Relaxed structures: SnSi6Ge7

A uniaxial stress strained SnSi6Ge7 along [0001]. Positive strain is tensile. Indices refer to the conventional cell of the ordered crystal (R3m). On the cubic axes of the simpler crystal in which Si and Sn aren't told apart, [0001] is of the type <111>. The atoms and the rest of the lattice relaxed, so that the only stress is the imposed one.

SnSi6Ge7 (R3m), relaxed in TPSS (VASP):
{"group": "R3m", "cell": {"a": 4.011, "c": 68.923}, "sites": [["Ge", "3a", 0, 0, 0.1061], ["Ge", "3a", 0, 0, 0.2535], ["Ge", "3a", 0, 0, 0.3929], ["Ge", "3a", 0, 0, 0.5325], ["Ge", "3a", 0, 0, 0.6797], ["Ge", "3a", 0, 0, 0.8193], ["Ge", "3a", 0, 0, 0.9664], ["Si", "3a", 0, 0, 0.0016], ["Si", "3a", 0, 0, 0.1412], ["Si", "3a", 0, 0, 0.2884], ["Si", "3a", 0, 0, 0.4281], ["Si", "3a", 0, 0, 0.7149], ["Si", "3a", 0, 0, 0.8545], ["Sn", "3a", 0, 0, 0.5711]]}

SnSi6Ge7 (R3m), -1% uniaxial strain along [0001], relaxed in PBEsol (VASP):
{"group": "R3m", "cell": {"a": 3.975, "c": 67.634}, "sites": [["Ge", "3a", 0, 0, 0.0336], ["Ge", "3a", 0, 0, 0.1808], ["Ge", "3a", 0, 0, 0.3203], ["Ge", "3a", 0, 0, 0.4677], ["Ge", "3a", 0, 0, 0.6072], ["Ge", "3a", 0, 0, 0.7464], ["Ge", "3a", 0, 0, 0.894], ["Si", "3a", 0, 0, 0.1455], ["Si", "3a", 0, 0, 0.285], ["Si", "3a", 0, 0, 0.5719], ["Si", "3a", 0, 0, 0.7115], ["Si", "3a", 0, 0, 0.8587], ["Si", "3a", 0, 0, 0.9982], ["Sn", "3a", 0, 0, 0.429]]}

SnSi6Ge7 (R3m), +1% uniaxial strain along [0001], relaxed in PBEsol (VASP):
{"group": "R3m", "cell": {"a": 3.96, "c": 69.001}, "sites": [["Ge", "3a", 0, 0, 0.0335], ["Ge", "3a", 0, 0, 0.1807], ["Ge", "3a", 0, 0, 0.3202], ["Ge", "3a", 0, 0, 0.4675], ["Ge", "3a", 0, 0, 0.607], ["Ge", "3a", 0, 0, 0.7463], ["Ge", "3a", 0, 0, 0.8938], ["Si", "3a", 0, 0, 0.1456], ["Si", "3a", 0, 0, 0.2852], ["Si", "3a", 0, 0, 0.572], ["Si", "3a", 0, 0, 0.7117], ["Si", "3a", 0, 0, 0.8588], ["Si", "3a", 0, 0, 0.9984], ["Sn", "3a", 0, 0, 0.4291]]}

SnSi6Ge7 (R3m), +2% uniaxial strain along [0001], relaxed in PBEsol (VASP):
{"group": "R3m", "cell": {"a": 3.953, "c": 69.684}, "sites": [["Ge", "3a", 0, 0, 0.1062], ["Ge", "3a", 0, 0, 0.2538], ["Ge", "3a", 0, 0, 0.393], ["Ge", "3a", 0, 0, 0.5325], ["Ge", "3a", 0, 0, 0.6799], ["Ge", "3a", 0, 0, 0.8194], ["Ge", "3a", 0, 0, 0.9666], ["Si", "3a", 0, 0, 0.0015], ["Si", "3a", 0, 0, 0.1411], ["Si", "3a", 0, 0, 0.2883], ["Si", "3a", 0, 0, 0.4279], ["Si", "3a", 0, 0, 0.7147], ["Si", "3a", 0, 0, 0.8543], ["Sn", "3a", 0, 0, 0.5709]]}

SnSi6Ge7 (R3m), +2% uniaxial strain along [0001], relaxed in TPSS (VASP):
{"group": "R3m", "cell": {"a": 3.994, "c": 70.288}, "sites": [["Ge", "3a", 0, 0, 0.0334], ["Ge", "3a", 0, 0, 0.1806], ["Ge", "3a", 0, 0, 0.3201], ["Ge", "3a", 0, 0, 0.4675], ["Ge", "3a", 0, 0, 0.607], ["Ge", "3a", 0, 0, 0.7462], ["Ge", "3a", 0, 0, 0.8938], ["Si", "3a", 0, 0, 0.1457], ["Si", "3a", 0, 0, 0.2853], ["Si", "3a", 0, 0, 0.5721], ["Si", "3a", 0, 0, 0.7117], ["Si", "3a", 0, 0, 0.859], ["Si", "3a", 0, 0, 0.9985], ["Sn", "3a", 0, 0, 0.4291]]}

SnSi6Ge7 (R3m), +2% uniaxial strain along [0001], other dimensions held, relaxed in PBEsol (VASP):
{"group": "R3m", "cell": {"a": 3.966, "c": 69.684}, "sites": [["Ge", "3a", 0, 0, 0.1062], ["Ge", "3a", 0, 0, 0.2538], ["Ge", "3a", 0, 0, 0.393], ["Ge", "3a", 0, 0, 0.5325], ["Ge", "3a", 0, 0, 0.6798], ["Ge", "3a", 0, 0, 0.8194], ["Ge", "3a", 0, 0, 0.9666], ["Si", "3a", 0, 0, 0.0015], ["Si", "3a", 0, 0, 0.1411], ["Si", "3a", 0, 0, 0.2883], ["Si", "3a", 0, 0, 0.4279], ["Si", "3a", 0, 0, 0.7147], ["Si", "3a", 0, 0, 0.8543], ["Sn", "3a", 0, 0, 0.5709]]}
